Relaxed structures: PdNiGe2

Films of PdNiGe2 with (100) faces were cut to different thicknesses. Each has the bulk's composition, and bare surfaces. Indices refer to the conventional cell of the ordered crystal (Pmn21). The in-plane lattice was held at the bulk's, and all atoms relaxed.

The (100) surface of PdNiGe2 (Pmn21), 3.5 Å film, relaxed in r2SCAN (VASP):
8
Lattice="5.5529 0 0 0 6.0552 0 0 0 14.7592" pbc="T T F"
Ge 2.775 0.002 6.055
Ge 0.001 3.026 6.055
Ni 1.388 1.514 7.382
Pd 4.165 1.514 7.38
Pd 1.388 4.541 7.379
Ni 4.165 4.541 7.377
Ge 2.778 3.03 8.704
Ge 5.552 6.053 8.704

The (100) surface of PdNiGe2 (Pmn21), 5.3 Å film, relaxed in r2SCAN (VASP):
12
Lattice="5.5529 0 0 0 6.0552 0 0 0 16.5184" pbc="T T F"
Pd 4.056 1.872 6.492
Ge 0.424 3.313 6.602
Ge 3.112 5.64 6.606
Ni 1.366 1.19 6.932
Ge 5.116 0.49 8.259
Ge 2.554 2.648 8.259
Ni 4.23 4.25 8.259
Pd 1.375 4.913 8.259
Ni 1.366 1.19 9.587
Ge 0.424 3.313 9.916
Ge 3.112 5.64 9.913
Pd 4.056 1.872 10.027

The (100) surface of PdNiGe2 (Pmn21), 7.0 Å film, relaxed in r2SCAN (VASP):
16
Lattice="5.5529 0 0 0 6.0552 0 0 0 18.2776" pbc="T T F"
Ge 0.46 3.334 6.526
Pd 4.08 1.894 6.583
Ge 3.202 5.615 6.55
Ni 1.403 1.183 6.852
Ge 5.209 0.489 8.247
Pd 1.419 4.893 8.196
Ge 2.468 2.576 8.319
Ni 4.205 4.236 8.253
Ni 1.348 1.208 10.025
Ge 0.344 3.517 10.031
Ge 3.085 5.604 9.959
Pd 4.134 1.865 10.082
Ni 4.15 4.211 11.425
Ge 2.351 2.588 11.728
Pd 1.473 4.922 11.695
Ge 5.093 0.307 11.752
